Computed properties of Mg3Y2In3 (P-6m2)

The starting structure is that of Mg3Au (P6_3/mmc), with half of the Mg replaced by In and Au replaced by Y in one ordered arrangement.

Method
Quantum ESPRESSO relaxed the cell in PBEsol, with GBRV 1.5 ultrasoft PBEsol pseudopotentials, cutoffs of 50 Ry for the orbitals and 400 Ry for the density, and Gaussian smearing of 0.1 eV. That geometry also served for r2SCAN (VASP). A copy was also relaxed with the machine-learned potential PET-OMat-S.

Computing times, on virtual CPUs of a shared server
Method | k-points | One run
PBEsol (Quantum ESPRESSO) | 9×9×4 | 1.7 min on 8 CPUs
r2SCAN (VASP) | 9×9×4 | not given
PET-OMat-S | n/a | under 1 s on 1 CPU
One run is the wall time to compute the 8-atom cell from scratch, at fixed geometry with those k-points, plus any analysis of its bands, orbitals and charges, which differs between methods.

A machine-learned potential finds that this structure, once disturbed, distorts and gains at least 214 meV per atom. The density of states is a broadened average over interpolated bands, and can be 20% or more from the value at the Fermi level itself.

Structure
The crystal is hexagonal (P-6m2). Its primitive cell in JSON:
{"lattice_angstrom": [[5.1366, 0.0, 0.0], [-2.5683, 4.4484, 0.0], [0.0, 0.0, 9.1922]], "species": ["Mg", "Mg", "Mg", "Y", "Y", "In", "In", "In"], "fractional": [[0.6667, 0.3333, 0.0], [0.0, 0.0, 0.6646], [0.0, 0.0, 0.3354], [0.0, 0.0, 0.0], [0.3333, 0.6667, 0.5], [0.6667, 0.3333, 0.5], [0.3333, 0.6667, 0.8353], [0.3333, 0.6667, 0.1647]]}

Properties
Property | PBEsol | PET-OMat-S | r2SCAN
Formation energy (eV/atom) | −0.049 | −0.044 | n/a
Volume per atom (Å³) | 26.26 | 27.83 | n/a
Density of states at E_F (states/eV per atom) | 0.65 | n/a | 0.58

It has no band gap in PBEsol, and the states at the Fermi level are mainly Y d and In p.

Stability
At 0 K, PET-OMat-S finds it unstable, with imaginary vibration at the zone centre (down to 114i cm⁻¹).